Relaxed structures: Ti3Nb3C4

In Ti3Nb3C4 at 5 GPa, every Ti atom was replaced by Al, Cr or Zr. Each began in the structure of Ti3Nb3C4, and the atoms and the lattice relaxed at 5 GPa within its symmetry.

Ti3Nb3C4 (P-3m1), at 5 GPa, relaxed in PBEsol (Quantum ESPRESSO):
{"group": "P-3m1", "cell": {"a": 3.052, "c": 15.119}, "sites": [["C", "2d", "1/3", "2/3", 0.0839], ["C", "2d", "1/3", "2/3", 0.412], ["Nb", "1b", 0, 0, 0.5], ["Nb", "2d", "1/3", "2/3", 0.6665], ["Ti", "1a", 0, 0, 0], ["Ti", "2d", "1/3", "2/3", 0.8465]]}

Al3Nb3C4 (P-3m1), at 5 GPa, relaxed in PBEsol (Quantum ESPRESSO):
{"group": "P-3m1", "cell": {"a": 3.099, "c": 14.679}, "sites": [["Al", "1a", 0, 0, 0], ["Al", "2d", "1/3", "2/3", 0.8571], ["C", "2d", "1/3", "2/3", 0.0818], ["C", "2d", "1/3", "2/3", 0.4091], ["Nb", "1b", 0, 0, 0.5], ["Nb", "2d", "1/3", "2/3", 0.6677]]}

Cr3Nb3C4 (P-3m1), at 5 GPa, relaxed in PBEsol (Quantum ESPRESSO):
{"group": "P-3m1", "cell": {"a": 3.014, "c": 14.044}, "sites": [["C", "2d", "1/3", "2/3", 0.0828], ["C", "2d", "1/3", "2/3", 0.4043], ["Cr", "1a", 0, 0, 0], ["Cr", "2d", "1/3", "2/3", 0.8584], ["Nb", "1b", 0, 0, 0.5], ["Nb", "2d", "1/3", "2/3", 0.6819]]}

Zr3Nb3C4 (P-3m1), at 5 GPa, relaxed in PBEsol (Quantum ESPRESSO):
{"group": "P-3m1", "cell": {"a": 3.174, "c": 15.774}, "sites": [["C", "2d", "1/3", "2/3", 0.0896], ["C", "2d", "1/3", "2/3", 0.417], ["Nb", "1b", 0, 0, 0.5], ["Nb", "2d", "1/3", "2/3", 0.6539], ["Zr", "1a", 0, 0, 0], ["Zr", "2d", "1/3", "2/3", 0.8338]]}
